Relaxed structures: HfZn2

One point defect at a time was put into HfZn2: Zn vacancy; Zn-on-Hf antisite; B interstitial. The perfect cell has 24 atoms. Its lattice was held, and the atoms relaxed.

A neutral Zn-on-Hf antisite in HfZn2 (Fd-3m), 24-atom cell, relaxed in r2SCAN (VASP):
{"group": "P-43m", "cell": {"a": 7.28}, "sites": [["Hf", "3d", 0, 0, 0.5], ["Hf", "4e", 0.2602, 0.2602, 0.7398], ["Zn", "1b", 0.5, 0.5, 0.5], ["Zn", "4e", 0.1242, 0.1242, 0.1242], ["Zn", "12i", 0.1197, 0.3723, 0.3723]]}

A neutral Zn-on-Hf antisite in HfZn2 (Fd-3m), 24-atom cell, relaxed in PBEsol (Quantum ESPRESSO):
{"group": "P-43m", "cell": {"a": 7.223}, "sites": [["Hf", "3d", 0, 0, 0.5], ["Hf", "4e", 0.2598, 0.2598, 0.7402], ["Zn", "1b", 0.5, 0.5, 0.5], ["Zn", "4e", 0.1244, 0.1244, 0.1244], ["Zn", "12i", 0.1203, 0.3727, 0.3727]]}

A neutral B interstitial in HfZn2 (Fd-3m), 24-atom cell, relaxed in r2SCAN (VASP):
25
Lattice="0 -7.2803 0 -7.2803 0 0 0 0 -7.2803" pbc="T T T"
Hf -0.04 -0.067 -7.24
Zn -2.688 -6.383 -6.402
Zn -0.897 -4.563 -6.383
Zn -6.364 -2.753 -6.359
Zn -4.508 -0.946 -6.375
Hf -5.43 -5.519 -5.511
Hf -1.8 -1.928 -5.48
Zn -0.878 -6.383 -4.592
Zn -2.641 -4.549 -4.639
Zn -4.531 -2.799 -4.551
Zn -6.352 -0.922 -4.589
Hf -3.521 -0.143 -3.759
Hf -7.122 -3.634 -3.548
Zn -4.313 -5.027 -2.968
Zn -6.418 -6.335 -2.791
Zn -0.905 -0.946 -2.772
Zn -2.729 -2.799 -2.749
B -5.255 -3.569 -2.026
Hf -1.769 -5.519 -1.851
Hf -5.46 -1.459 -1.82
Zn -4.49 -6.335 -0.863
Zn -0.922 -2.753 -0.917
Zn -2.692 -0.922 -0.928
Zn -6.458 -4.747 -0.823
Hf -3.732 -3.634 -0.159

A neutral B interstitial in HfZn2 (Fd-3m), 24-atom cell, relaxed in PBEsol (Quantum ESPRESSO):
25
Lattice="0 -7.2231 0 -7.2231 0 0 0 0 -7.2231" pbc="T T T"
Hf -0.035 -0.038 -7.188
Zn -2.666 -6.334 -6.348
Zn -0.879 -4.524 -6.344
Zn -6.319 -2.72 -6.3
Zn -4.471 -0.954 -6.313
Hf -5.395 -5.473 -5.472
Hf -1.795 -1.91 -5.428
Zn -0.875 -6.334 -4.557
Zn -2.62 -4.508 -4.603
Zn -4.525 -2.802 -4.48
Zn -6.311 -0.907 -4.548
Hf -3.494 -0.189 -3.73
Hf -7.086 -3.611 -3.534
Zn -4.272 -5.084 -2.951
Zn -0.91 -0.954 -2.753
Zn -6.399 -6.283 -2.745
Zn -2.743 -2.802 -2.698
B -5.074 -3.501 -2.15
Hf -1.751 -5.473 -1.828
Hf -5.449 -1.449 -1.774
Zn -6.358 -4.597 -0.865
Zn -0.923 -2.72 -0.905
Zn -2.675 -0.907 -0.912
Zn -4.478 -6.283 -0.824
Hf -3.689 -3.611 -0.137
